ZnSn5O6 (P4mm)

ZnSn5O6 was built from MgSn5O6 (P4mm; itself made from SnO by substitution) by replacing Mg by Zn.

Method
VASP relaxed the cell in PBE+D3(BJ), with PBE PAW potentials (O, Zn, Sn_d), a 520 eV cutoff, Gaussian smearing of 0.1 eV. That geometry also served for the hybrid HSE06@PBE (GPAW).

Computing times, on virtual CPUs of a shared server
Method | k-points | One run
PBE+D3(BJ) (VASP) | 8×8×2 | not given
HSE06@PBE (GPAW) | 5×5×1 | 3.4 min on 6 CPUs
One run is the wall time to compute the 12-atom cell from scratch, at fixed geometry with those k-points, plus any analysis of its bands, orbitals and charges, which differs between methods.

A machine-learned potential finds that this structure, once disturbed, distorts and gains at least 29 meV per atom. In PBE+D3(BJ), the valence edge lies off the points of symmetry and was only roughly located, which at times puts the hole mass 10% or more off.

Structure
The crystal is tetragonal (P4mm). Its primitive cell in extended XYZ format, in Å:
12
Lattice="-3.8627 0 0 0 -3.8627 0 0 0 13.9069" pbc="T T T"
O -1.931 0 13.764
O 0 -1.931 13.764
O -1.931 0 4.596
O 0 -1.931 4.596
O -1.931 0 9.324
O 0 -1.931 9.324
Zn -1.931 -1.931 13.23
Sn 0 0 0.978
Sn -1.931 -1.931 3.425
Sn 0 0 5.732
Sn -1.931 -1.931 8.147
Sn 0 0 10.469

Zn has 4 O at 2.00 Å; Sn has 4 O at 2.23 to 2.26 Å.

Properties
Band gap (eV): PBE+D3(BJ) gives 0.51, HSE06@PBE gives 0.99
Formation energy (eV/atom): PBE+D3(BJ) gives −1.294
Volume per atom (Å³): PBE+D3(BJ) gives 17.29
Harmonic-mean electron mass (m_e): PBE+D3(BJ) gives 0.356
Harmonic-mean hole mass (m_e): PBE+D3(BJ) gives 1.26

In PBE+D3(BJ) the gap is indirect; the valence edge is mainly Sn s and O p; the conduction edge is mainly Sn p.